Relaxed structures: Nb2W2O11

Sheets with different numbers of (0001) layers were taken from layered Nb2W2O11, stacked as in the bulk. Indices refer to the conventional cell of the ordered crystal (R-3m). Each sheet stands free in vacuum, and its atoms and in-plane lattice relaxed.

Nb2W2O11 (R-3m), relaxed in rVV10 (our DFT code):
{"group": "R-3m", "cell": {"a": 5.716, "c": 25.232}, "sites": [["Nb", "6c", 0, 0, 0.3729], ["O", "6c", 0, 0, 0.1852], ["O", "9e", 0, 0.5, 0], ["O", "18h", 0.0109, 0.5055, 0.242], ["W", "6c", 0, 0, 0.1159]]}

Nb2W2O11 (R-3m), relaxed in r2SCAN+D3(BJ) (our DFT code):
{"group": "R-3m", "cell": {"a": 5.649, "c": 25.165}, "sites": [["Nb", "6c", 0, 0, 0.3726], ["O", "6c", 0, 0, 0.1835], ["O", "9e", 0, 0.5, 0], ["O", "18h", 0.0104, 0.5052, 0.2428], ["W", "6c", 0, 0, 0.115]]}

Nb2W2O11 (R-3m), relaxed in r2SCAN+rVV10 (our DFT code):
{"group": "R-3m", "cell": {"a": 5.65, "c": 24.969}, "sites": [["Nb", "6c", 0, 0, 0.3728], ["O", "6c", 0, 0, 0.1849], ["O", "9e", 0, 0.5, 0], ["O", "18h", 0.0106, 0.5053, 0.2421], ["W", "6c", 0, 0, 0.1158]]}

A sheet of Nb2W2O11 (R-3m), 1 layer, relaxed in HSE06+D3 (VASP):
15
Lattice="5.6568 0 0 -2.8284 4.8989 0 0 0 22.3436" pbc="T T F"
O 0 0 6.598
W 0 0 8.298
O 1.467 0.847 8.909
O 4.19 0.847 8.909
O 2.828 3.205 8.909
Nb 2.828 1.633 10.195
O 2.828 0 11.172
O -1.414 2.449 11.172
O 1.414 2.449 11.172
Nb 0 3.266 12.148
O 0 1.694 13.434
O -1.362 4.052 13.434
O 1.362 4.052 13.434
W 0 0 14.046
O 0 0 15.745

A sheet of Nb2W2O11 (R-3m), 1 layer, relaxed in rVV10 (our DFT code):
15
Lattice="5.7471 0 0 -2.8735 4.9771 0 0 0 22.3436" pbc="T T F"
O 0 0 6.546
W 0 0 8.268
O 1.489 0.86 8.875
O 4.258 0.86 8.875
O 2.874 3.257 8.875
Nb 2.874 1.659 10.176
O 2.874 0 11.172
O -1.437 2.489 11.172
O 1.437 2.489 11.172
Nb 0 3.318 12.167
O 0 1.72 13.469
O -1.384 4.117 13.469
O 1.384 4.117 13.469
W 0 0 14.075
O 0 0 15.797

A sheet of Nb2W2O11 (R-3m), 1 layer, relaxed in r2SCAN+D3(BJ) (our DFT code):
15
Lattice="5.6829 0 0 -2.8415 4.9215 0 0 0 22.3436" pbc="T T F"
O 0 0 6.602
W 0 0 8.3
O 1.471 0.849 8.899
O 4.212 0.849 8.899
O 2.841 3.223 8.899
Nb 2.841 1.641 10.187
O 2.841 0 11.172
O -1.421 2.461 11.172
O 1.421 2.461 11.172
Nb 0 3.281 12.156
O 0 1.699 13.444
O -1.37 4.072 13.444
O 1.37 4.072 13.444
W 0 0 14.043
O 0 0 15.741

A sheet of Nb2W2O11 (R-3m), 1 layer, relaxed in r2SCAN+rVV10 (our DFT code):
15
Lattice="5.6835 0 0 -2.8417 4.922 0 0 0 22.3436" pbc="T T F"
O 0 0 6.606
W 0 0 8.304
O 1.472 0.85 8.901
O 4.212 0.85 8.901
O 2.842 3.223 8.901
Nb 2.842 1.641 10.188
O 2.842 0 11.172
O -1.421 2.461 11.172
O 1.421 2.461 11.172
Nb 0 3.281 12.155
O 0 1.699 13.442
O -1.37 4.072 13.442
O 1.37 4.072 13.442
W 0 0 14.04
O 0 0 15.737

A sheet of Nb2W2O11 (R-3m), 2 layers, relaxed in HSE06+D3 (VASP):
30
Lattice="5.6428 0 0 -2.8214 4.8868 0 0 0 30.7545" pbc="T T F"
O 0 0 6.511
W 0 0 8.21
O 1.465 0.846 8.826
O 4.178 0.846 8.826
O 2.821 3.195 8.826
Nb 2.821 1.629 10.117
O -1.408 2.445 11.092
O 1.408 2.445 11.092
O 0 4.884 11.092
Nb 0 3.258 12.072
O 0 1.68 13.355
O -1.366 4.047 13.355
O 1.366 4.047 13.355
W 0 0 13.98
O 2.821 1.629 15.054
O 0 0 15.701
W 2.821 1.629 16.774
O -1.366 2.469 17.399
O 1.366 2.469 17.399
O 0 4.836 17.399
Nb 0 3.258 18.682
O 0 1.632 19.662
O -1.408 4.071 19.662
O 1.408 4.071 19.662
Nb 0 0 20.638
O 1.357 0.783 21.929
O 4.286 0.783 21.929
O 2.821 3.32 21.929
W 2.821 1.629 22.544
O 2.821 1.629 24.244

A sheet of Nb2W2O11 (R-3m), 2 layers, relaxed in rVV10 (our DFT code):
30
Lattice="5.7298 0 0 -2.8649 4.9621 0 0 0 30.7545" pbc="T T F"
O 0 0 6.54
W 0 0 8.262
O 1.488 0.859 8.871
O 4.242 0.859 8.871
O 2.865 3.244 8.871
Nb 2.865 1.654 10.18
O -1.43 2.482 11.175
O 1.43 2.482 11.175
O 0 4.959 11.175
Nb 0 3.308 12.175
O 0 1.706 13.476
O -1.387 4.109 13.476
O 1.387 4.109 13.476
W 0 0 14.093
O 2.865 1.654 14.914
O 0 0 15.841
W 2.865 1.654 16.662
O -1.387 2.507 17.279
O 1.387 2.507 17.279
O 0 4.91 17.279
Nb 0 3.308 18.58
O 0 1.657 19.579
O -1.43 4.134 19.579
O 1.43 4.134 19.579
Nb 0 0 20.574
O 1.377 0.795 21.883
O 4.353 0.795 21.883
O 2.865 3.372 21.883
W 2.865 1.654 22.492
O 2.865 1.654 24.215

A sheet of Nb2W2O11 (R-3m), 2 layers, relaxed in r2SCAN+D3(BJ) (our DFT code):
30
Lattice="5.6675 0 0 -2.8337 4.9082 0 0 0 30.7545" pbc="T T F"
O 0 0 6.617
W 0 0 8.316
O 1.469 0.848 8.919
O 4.199 0.848 8.919
O 2.834 3.212 8.919
Nb 2.834 1.636 10.211
O -1.414 2.456 11.194
O 1.414 2.456 11.194
O 0 4.905 11.194
Nb 0 3.272 12.182
O 0 1.685 13.468
O -1.374 4.066 13.468
O 1.374 4.066 13.468
W 0 0 14.079
O 2.834 1.636 14.953
O 0 0 15.802
W 2.834 1.636 16.676
O -1.374 2.479 17.286
O 1.374 2.479 17.286
O 0 4.859 17.286
Nb 0 3.272 18.572
O 0 1.639 19.56
O -1.414 4.089 19.56
O 1.414 4.089 19.56
Nb 0 0 20.543
O 1.365 0.788 21.836
O 4.303 0.788 21.836
O 2.834 3.332 21.836
W 2.834 1.636 22.439
O 2.834 1.636 24.137

A sheet of Nb2W2O11 (R-3m), 2 layers, relaxed in r2SCAN+rVV10 (our DFT code):
30
Lattice="5.6673 0 0 -2.8336 4.908 0 0 0 30.7545" pbc="T T F"
O 0 0 6.651
W 0 0 8.349
O 1.47 0.848 8.95
O 4.198 0.848 8.95
O 2.834 3.211 8.95
Nb 2.834 1.636 10.243
O -1.414 2.456 11.225
O 1.414 2.456 11.225
O 0 4.905 11.225
Nb 0 3.272 12.213
O 0 1.686 13.499
O -1.374 4.065 13.499
O 1.374 4.065 13.499
W 0 0 14.107
O 2.834 1.636 14.923
O 0 0 15.831
W 2.834 1.636 16.647
O -1.374 2.479 17.255
O 1.374 2.479 17.255
O 0 4.858 17.255
Nb 0 3.272 18.542
O 0 1.639 19.529
O -1.414 4.088 19.529
O 1.414 4.088 19.529
Nb 0 0 20.512
O 1.364 0.788 21.805
O 4.303 0.788 21.805
O 2.834 3.333 21.805
W 2.834 1.636 22.406
O 2.834 1.636 24.104
